Magnetic moments of SrMnO3 (C2221)

The starting structure is Materials Project mp-559975.

VASP relaxed the atoms and the lattice in PBE+U, with PBE PAW potentials (O, Mn_pv, Sr_sv), a 520 eV cutoff, Gaussian smearing of 0.05 eV, U = 3.9 eV on Mn d and 5×5×3 k-points along the computed cell's own vectors. r2SCAN was run once at that geometry, with no U, from the same starting spins. The spins are collinear and spin–orbit coupling is left out, so no moment has an orbital part. An atom's moment is the part within a sphere round it, so the atoms' moments needn't add up to the cell's. In a test, such moments on V to Ni lay typically 0.2 to 0.4 μB from measured ordered moments. In a test, a search of spin orders like the one below ended with antiparallel spins for three in four known antiferromagnets, and with parallel ones for seven in eight ferromagnets.

Computing times, on virtual CPUs of a shared server
Method | k-points | Work | Runs | Total CPU time
PBE+U (VASP) | 5×5×3 | 1 cell of 20 atoms, relaxed | 7 | 1.9 h
r2SCAN (VASP) | 5×5×3 | 1 cell of 20 atoms, fixed geometry | 1 | 39 min
A total includes any relaxation, mostly from another method's geometry, and further runs for band edges, spin states, other properties or references, whose cells and meshes can differ.

The PBE+U formation energy is against the pure elements, each relaxed by the same method but with no U on Mn. It includes the fitted corrections of Wang et al. (2021) that the Materials Project uses: −0.687 eV for each O and −1.668 eV for each Mn. In a test on known compounds, such values lay typically 0.05 eV per atom from measured enthalpies, and over 0.18 in one case of ten. It doesn't show whether the crystal is stable against other compounds.

The crystal is orthorhombic (C2221). Its 20-atom cell in extended XYZ format, in Å:
20
Lattice="2.7657 -4.7782 0 2.7657 4.7782 0 0 0 9.2321" pbc="T T T"
O 4.014 0.879 2.467
O 2.766 -3.056 6.924
O 1.517 0.879 2.149
O 2.766 3.056 2.308
O 1.517 -0.879 7.083
O 3.861 -2.396 4.434
O 1.67 2.396 9.05
O 2.481 0 4.616
O 3.05 0 0
O 4.014 -0.879 6.765
O 3.861 2.396 4.798
O 1.67 -2.396 0.182
Mn 2.891 -1.602 8.191
Mn 2.64 -1.602 5.657
Mn 2.64 1.602 3.575
Mn 2.891 1.602 1.041
Sr 2.766 -1.54 2.308
Sr 0.128 0 0
Sr 2.766 1.54 6.924
Sr 5.404 0 4.616

Spin moments in μB, in the same order of atoms:
PBE+U: 0.00 0.00 0.00 0.00 0.00 0.00 0.00 0.00 0.00 0.00 0.00 0.00 2.99 −2.99 2.99 −2.99 0.00 0.00 0.00 0.00
r2SCAN: 0.00 0.00 0.00 0.00 0.00 0.00 0.00 0.00 0.00 0.00 0.00 0.00 2.76 −2.76 2.76 −2.76 0.00 0.00 0.00 0.00

Property | Method and value
Net spin moment of the 20-atom cell | PBE+U gives 0.00 μB, r2SCAN gives 0.00 μB
Formation energy | PBE+U gives −2.507 eV/atom
Volume | PBE+U gives 12.20 Å³ per atom

In PBE+U the state given has antiparallel spins that cancel, and a gap at the computed k-points. Its spins started with sizes of 5 μB on Mn. The crystal was first relaxed from a start with parallel spins, and two other patterns of signs were then tried at that geometry. The lower lay 21 meV per atom of Mn below the first state, so it was relaxed in its turn and is the one given. The first had parallel spins, with a net moment of 12.00 μB for this cell. An order that wasn't tried may lie lower. The relaxation kept the symmetry of the atoms and their starting spins. Any distortions of under 0.02 Å were then averaged out.